Computed properties of CaCdZnO3 (P3m1)

This crystal was modelled from MgCdZnO3 (P3m1; itself made from ZnO by substitution) by replacing Mg by Ca.

How was it computed?
Structure relaxed by PBEsol in the program VASP. Also run on that structure: the hybrid HSE06@PBE (GPAW). Relaxed separately: the machine-learned potential SevenNet-l3i5.

Computing times, on virtual CPUs of a shared server
Method | k-points | One run
PBEsol (VASP) | 12×12×2 | not given
HSE06@PBE (GPAW) | 7×7×1 | 3.6 min on 8 CPUs
SevenNet-l3i5 | n/a | 1.1 s on 1 CPU
One run is the wall time to compute the 12-atom cell from scratch, at fixed geometry with those k-points, plus any analysis of its bands, orbitals and charges, which differs between methods.

What does the calculation predict?
Property | Method and value
Band gap (eV) | PBEsol gives 0.58, HSE06@PBE gives 1.95
Formation energy (eV/atom) | PBEsol gives −1.737, SevenNet-l3i5 gives −1.698
Volume per atom (Å³) | PBEsol gives 15.10, SevenNet-l3i5 gives 15.78
Bulk modulus (GPa) | SevenNet-l3i5 gives 93
Harmonic-mean electron mass (m_e) | PBEsol gives 0.202
Harmonic-mean hole mass (m_e) | PBEsol gives 0.61

In PBEsol the gap is direct; the valence edge is mainly O p; the conduction edge is mainly O s, Zn s, O p and Cd s.

What is known of its stability?
At 0 K, SevenNet-l3i5 finds no imaginary vibration in a supercell of 48 atoms.

Where are the atoms?
The crystal is trigonal (P3m1). Its primitive cell in POSCAR format:
CaCdZnO3
1.0
3.5191 0 0
-1.7596 -3.0477 0
0 0 -16.8935
O Ca Zn Cd
6 2 2 2
Direct
0 0 0.7041
0.3333 0.6667 0.8816
0 0 0.3764
0.3333 0.6667 0.522
0 0 0.0566
0.3333 0.6667 0.1999
0 0 0.8374
0.3333 0.6667 0.6559
0 0 0.4912
0 0 0.1718
0.3333 0.6667 0.0113
0.3333 0.6667 0.3311

Ca has 4 O at 2.16 to 2.26 Å; Zn has 4 O at 1.94 to 2.10 Å; Cd has 4 O at 2.17 to 2.22 Å.